Relaxed structures: AuCuSn2

One point defect at a time was put into AuCuSn2: Sn vacancy (site 2 of 6); Cu-on-Sn antisite (site 4 of 6). The perfect cell has 36 atoms. Its lattice was held, and the atoms relaxed.

AuCuSn2 (P3m1), relaxed in r2SCAN+D3(BJ)-ATM:
{"group": "P3m1", "cell": {"a": 4.234, "c": 15.811}, "sites": [["Au", "1a", 0, 0, 0.1613], ["Au", "1a", 0, 0, 0.3427], ["Au", "1a", 0, 0, 0.8293], ["Cu", "1a", 0, 0, 0.5086], ["Cu", "1a", 0, 0, 0.6626], ["Cu", "1a", 0, 0, 0.9955], ["Sn", "1b", "1/3", "2/3", 0.0714], ["Sn", "1b", "1/3", "2/3", 0.4324], ["Sn", "1b", "1/3", "2/3", 0.7383], ["Sn", "1c", "2/3", "1/3", 0.2523], ["Sn", "1c", "2/3", "1/3", 0.586], ["Sn", "1c", "2/3", "1/3", 0.9197]]}

A neutral Sn vacancy (site 2 of 6) in AuCuSn2 (P3m1), 36-atom cell, relaxed in r2SCAN:
{"group": "P31m", "cell": {"a": 7.369, "c": 15.862}, "sites": [["Au", "3c", 0, 0.3297, 0.3404], ["Au", "3c", 0, 0.3303, 0.1633], ["Au", "3c", 0, 0.3329, 0.8298], ["Cu", "3c", 0, 0.3329, 0.6621], ["Cu", "3c", 0, 0.3378, 0.9971], ["Cu", "3c", 0, 0.3381, 0.507], ["Sn", "1a", 0, 0, 0.5827], ["Sn", "1a", 0, 0, 0.9228], ["Sn", "2b", "1/3", "2/3", 0.2521], ["Sn", "2b", "1/3", "2/3", 0.5835], ["Sn", "2b", "1/3", "2/3", 0.9223], ["Sn", "3c", 0, 0.6671, 0.7386], ["Sn", "3c", 0, 0.6715, 0.0743], ["Sn", "3c", 0, 0.6717, 0.4295]]}

A neutral Sn vacancy (site 2 of 6) in AuCuSn2 (P3m1), 36-atom cell, relaxed in PBEsol:
{"group": "P31m", "cell": {"a": 7.33, "c": 15.744}, "sites": [["Au", "3c", 0, 0.6673, 0.17], ["Au", "3c", 0, 0.6714, 0.8364], ["Au", "3c", 0, 0.6719, 0.66], ["Cu", "3c", 0, 0.6625, 0.4933], ["Cu", "3c", 0, 0.6628, 0.0027], ["Cu", "3c", 0, 0.6672, 0.3378], ["Sn", "1a", 0, 0, 0.0773], ["Sn", "1a", 0, 0, 0.4174], ["Sn", "2b", "1/3", "2/3", 0.0781], ["Sn", "2b", "1/3", "2/3", 0.4165], ["Sn", "2b", "1/3", "2/3", 0.7479], ["Sn", "3c", 0, 0.33, 0.5711], ["Sn", "3c", 0, 0.3303, 0.925], ["Sn", "3c", 0, 0.3331, 0.2611]]}

A neutral Cu-on-Sn antisite (site 4 of 6) in AuCuSn2 (P3m1), 36-atom cell, relaxed in r2SCAN:
{"group": "P31m", "cell": {"a": 7.369, "c": 15.862}, "sites": [["Au", "3c", 0, 0.3327, 0.1616], ["Au", "3c", 0, 0.3382, 0.8277], ["Au", "3c", 0, 0.3384, 0.3445], ["Cu", "1a", 0, 0, 0.5848], ["Cu", "3c", 0, 0.3262, 0.6613], ["Cu", "3c", 0, 0.3267, 0.51], ["Cu", "3c", 0, 0.3323, 0.9949], ["Sn", "1a", 0, 0, 0.2548], ["Sn", "1a", 0, 0, 0.9166], ["Sn", "2b", "1/3", "2/3", 0.2529], ["Sn", "2b", "1/3", "2/3", 0.5854], ["Sn", "2b", "1/3", "2/3", 0.9189], ["Sn", "3c", 0, 0.6668, 0.0713], ["Sn", "3c", 0, 0.671, 0.7328], ["Sn", "3c", 0, 0.671, 0.4389]]}

A neutral Cu-on-Sn antisite (site 4 of 6) in AuCuSn2 (P3m1), 36-atom cell, relaxed in PBEsol:
{"group": "P31m", "cell": {"a": 7.33, "c": 15.744}, "sites": [["Au", "3c", 0, 0.6618, 0.6557], ["Au", "3c", 0, 0.662, 0.1723], ["Au", "3c", 0, 0.6677, 0.8381], ["Cu", "1a", 0, 0, 0.415], ["Cu", "3c", 0, 0.6678, 0.005], ["Cu", "3c", 0, 0.6741, 0.4901], ["Cu", "3c", 0, 0.6745, 0.3387], ["Sn", "1a", 0, 0, 0.0838], ["Sn", "1a", 0, 0, 0.7448], ["Sn", "2b", "1/3", "2/3", 0.0814], ["Sn", "2b", "1/3", "2/3", 0.4146], ["Sn", "2b", "1/3", "2/3", 0.7471], ["Sn", "3c", 0, 0.3295, 0.267], ["Sn", "3c", 0, 0.3296, 0.5615], ["Sn", "3c", 0, 0.3335, 0.9283]]}

A neutral Cu-on-Sn antisite (site 4 of 6) in AuCuSn2 (P3m1), 36-atom cell, relaxed in r2SCAN+D3(BJ)-ATM:
{"group": "P31m", "cell": {"a": 7.334, "c": 15.811}, "sites": [["Au", "3c", 0, 0.6617, 0.6555], ["Au", "3c", 0, 0.6619, 0.1724], ["Au", "3c", 0, 0.6674, 0.8383], ["Cu", "1a", 0, 0, 0.4153], ["Cu", "3c", 0, 0.6677, 0.0052], ["Cu", "3c", 0, 0.6732, 0.4899], ["Cu", "3c", 0, 0.6739, 0.3387], ["Sn", "1a", 0, 0, 0.0833], ["Sn", "1a", 0, 0, 0.7451], ["Sn", "2b", "1/3", "2/3", 0.081], ["Sn", "2b", "1/3", "2/3", 0.4146], ["Sn", "2b", "1/3", "2/3", 0.7471], ["Sn", "3c", 0, 0.329, 0.5609], ["Sn", "3c", 0, 0.3292, 0.2674], ["Sn", "3c", 0, 0.3332, 0.9288]]}
